Computed properties of CsLi2P (R-3m)

This crystal was modelled from KLi2P (R-3m) by replacing K by Cs.

How was it computed?
We optimised the atoms and lattice with plane-wave r2SCAN in VASP, keeping the symmetry. We then ran G0W0@HSE06 (VASP) on the result.

Computing times, on virtual CPUs of a shared Intel Xeon server
Method | k-points | One run
r2SCAN (VASP) | 8×8×8 | not given
rSCAN (Quantum ESPRESSO) | 8×8×8 | 9.5 min on 2 CPUs
LMBJ (VASP) | 8×8×8 | not given
DD-r2SCANH (VASP) | 4×4×4 | not given
HSE06 (Quantum ESPRESSO) | 4×4×4 | 13 min on 6 CPUs
G0W0@HSE06 (VASP) | 4×4×4 | not given
QSGW (VASP) | 3×3×3 | not given
One run is the wall time to compute the 4-atom cell from scratch, at fixed geometry with those k-points, plus any analysis of its bands, orbitals and charges, which differs between methods. One run of DD-r2SCANH (VASP) leaves out the run for its permittivity.

The G0W0@HSE06 gap is rough, as its basis and k-mesh aren't fully converged. The formation energy's elemental references include orthorhombic P. A mobility here is the drift mobility that phonons alone allow, with no impurities, defects or alloy disorder; a Hall mobility can be 0.6 to 2 times that. It is from the Boltzmann equation at the r2SCAN geometry, with bands fitted to a separate HSE06 run and spin–orbit coupling added. The phonons and couplings are PBEsol's, as the program for them takes no meta-GGA. The phonons are adjusted to match the speeds of sound and zone-centre vibrations of r2SCAN (VASP), and PBEsol's permittivity is lowered by a rule tuned to measured ones. In tests with r2SCAN the mobility was 0.7 to 1.2 times the highest measured one for the purest crystals (Si, Ge, GaAs and InP). Across 33 crystals this ratio was typically 1.3, as it was with PBEsol, and between 0.8 and 5 in four cases out of five. A change of under about 10% can be numerical.

Where are the atoms?
The crystal is trigonal (R-3m). Its primitive cell in POSCAR format:
CsLi2P
1.0
4.3542 0 0
-2.1771 -3.7708 0
0 2.5139 -6.2043
Li P Cs
2 1 1
Direct
0.8231 0.6461 0.4692
0.1769 0.3539 0.5308
0.5 0 0.5
0 0 0

What does the calculation predict?
Method | Band gap (eV) | Formation energy (eV/atom) | Volume per atom (Å³) | Electron mobility at 300 K (mean over directions), in cm²/(V s)
r2SCAN | 1.00 | −0.663 | 25.47 | 79.1
G0W0@HSE06 | 1.92 | n/a | n/a | n/a

In r2SCAN the gap is direct; the valence edge is mainly P p; the conduction edge is mainly Cs s, Cs d and P s. QSGW tends to overestimate gaps. The self-consistent QSGW in the program VASP gives a band gap of 2.09 eV. LDA in the program GPAW disagrees on the band gap, giving 0.38 eV.

What is known of its stability?
At 0 K, r2SCAN finds no imaginary vibration at the zone centre, though the machine-learned potential PET-OMat-S finds it unstable, with imaginary vibration at the zone centre (down to 26i cm⁻¹).